Relaxed structures: AgGaSSe

In AgGaSSe, every Ag atom was replaced by Na, Hg or Tl. Each began in the structure of AgGaSSe, and the atoms and the lattice relaxed within its symmetry.

NaGaSSe (P3m1), unstable to distortion according to a learned potential, relaxed in PBE+D3(BJ) (GPAW):
{"group": "P3m1", "cell": {"a": 3.73, "c": 16.852}, "sites": [["Ga", "1c", "2/3", "1/3", 0.1736], ["Ga", "1c", "2/3", "1/3", 0.32], ["Na", "1b", "1/3", "2/3", 0.6596], ["Na", "1b", "1/3", "2/3", 0.8605], ["S", "1b", "1/3", "2/3", 0.3808], ["S", "1c", "2/3", "1/3", 0.9436], ["Se", "1b", "1/3", "2/3", 0.1032], ["Se", "1c", "2/3", "1/3", 0.5588]]}

TlGaSSe (P3m1), relaxed in PBE+D3(BJ) (GPAW):
{"group": "P3m1", "cell": {"a": 3.866, "c": 16.092}, "sites": [["Ga", "1c", "2/3", "1/3", 0.1759], ["Ga", "1c", "2/3", "1/3", 0.3289], ["S", "1b", "1/3", "2/3", 0.3891], ["S", "1c", "2/3", "1/3", 0.9218], ["Se", "1b", "1/3", "2/3", 0.1055], ["Se", "1c", "2/3", "1/3", 0.5734], ["Tl", "1b", "1/3", "2/3", 0.6648], ["Tl", "1b", "1/3", "2/3", 0.8406]]}

NaGaSSe (P3m1), held on the lattice of AgGaSSe, relaxed in PBE+D3(BJ) (GPAW):
{"group": "P3m1", "cell": {"a": 3.848, "c": 15.114}, "sites": [["Ga", "1c", "2/3", "1/3", 0.1658], ["Ga", "1c", "2/3", "1/3", 0.3289], ["Na", "1b", "1/3", "2/3", 0.6675], ["Na", "1b", "1/3", "2/3", 0.8558], ["S", "1b", "1/3", "2/3", 0.3898], ["S", "1c", "2/3", "1/3", 0.9331], ["Se", "1b", "1/3", "2/3", 0.0932], ["Se", "1c", "2/3", "1/3", 0.5659]]}
